Relaxed structures: Ni3S2

Films of Ni3S2 with (0001) faces were cut to different thicknesses. Each has the bulk's composition, and bare surfaces. The in-plane lattice was held at the bulk's, and all atoms relaxed.

The (0001) surface of Ni3S2 (R32), 7.0 Å film, relaxed in PBEsol (VASP):
15
Lattice="5.6372 0 0 -2.8186 4.882 0 0 0 18.8773" pbc="T T F"
S 2.819 1.627 6.469
Ni 0.807 2.007 7.13
Ni -1.484 3.179 7.13
Ni 0.677 4.577 7.13
S 0 0 7.681
S 0 3.255 8.723
Ni 4.212 0 9.439
Ni 0.712 1.234 9.439
Ni -2.106 3.648 9.439
S 2.819 1.627 10.155
S 0 0 11.197
Ni 3.495 0.305 11.747
Ni 1.335 1.703 11.747
Ni 3.626 2.875 11.747
S 0 3.255 12.408

The (0001) surface of Ni3S2 (R32), 9.3 Å film, relaxed in PBEsol (VASP):
20
Lattice="5.6372 0 0 -2.8186 4.882 0 0 0 21.2114" pbc="T T F"
S 2.819 1.627 6.501
Ni 0.806 2.02 7.145
Ni -1.472 3.174 7.145
Ni 0.666 4.57 7.145
S 0 0 7.658
S 0 3.255 8.771
Ni 4.205 0.004 9.442
Ni 0.72 1.238 9.442
Ni 3.531 3.639 9.442
S 2.819 1.627 10.057
S 0 0 11.155
Ni 3.539 0.389 11.77
Ni 1.386 1.623 11.77
Ni 3.531 2.87 11.77
S 0 3.255 12.441
S 2.819 1.627 13.553
Ni 0.666 1.939 14.066
Ni -1.472 3.336 14.066
Ni 0.806 4.489 14.066
S 0 0 14.71

The (0001) surface of Ni3S2 (R32), 11.7 Å film, relaxed in PBEsol (VASP):
25
Lattice="5.6372 0 0 -2.8186 4.882 0 0 0 23.5456" pbc="T T F"
S 2.819 1.627 6.475
Ni 0.813 2.013 7.147
Ni -1.482 3.171 7.147
Ni 0.669 4.58 7.147
S 0 0 7.67
S 0 3.255 8.761
Ni 4.206 0.001 9.446
Ni 0.717 1.239 9.446
Ni 3.533 3.642 9.446
S 2.819 1.627 10.053
S 0 0 11.177
Ni 3.539 0.38 11.773
Ni 1.379 1.627 11.773
Ni 3.539 2.874 11.773
S 0 3.255 12.368
S 2.819 1.627 13.493
Ni 0.717 2.016 14.1
Ni -1.431 3.253 14.1
Ni 0.715 4.495 14.1
S 0 0 14.785
S 0 3.255 15.875
Ni 4.155 0.083 16.398
Ni 0.813 1.242 16.398
Ni 3.488 3.557 16.398
S 2.819 1.627 17.07

The (0001) surface of Ni3S2 (R32), 14.0 Å film, relaxed in PBEsol (VASP):
30
Lattice="5.6372 0 0 -2.8186 4.882 0 0 0 25.8797" pbc="T T F"
S 2.819 1.627 6.489
Ni 0.809 2.017 7.147
Ni -1.477 3.173 7.147
Ni 0.667 4.575 7.147
S 0 0 7.668
S 0 3.255 8.765
Ni 4.206 0.003 9.447
Ni 0.718 1.238 9.447
Ni 3.532 3.641 9.447
S 2.819 1.627 10.054
S 0 0 11.17
Ni 3.538 0.382 11.775
Ni 1.38 1.627 11.775
Ni 3.538 2.873 11.775
S 0 3.255 12.368
S 2.819 1.627 13.512
Ni 0.719 2.009 14.104
Ni -1.438 3.255 14.104
Ni 0.719 4.5 14.104
S 0 0 14.709
S 0 3.255 15.826
Ni 0.714 1.241 16.432
Ni -2.101 3.644 16.432
Ni 1.387 4.879 16.432
S 2.819 1.627 17.115
S 0 0 18.212
Ni 3.486 0.307 18.733
Ni 1.342 1.709 18.733
Ni 3.628 2.865 18.733
S 0 3.255 19.391
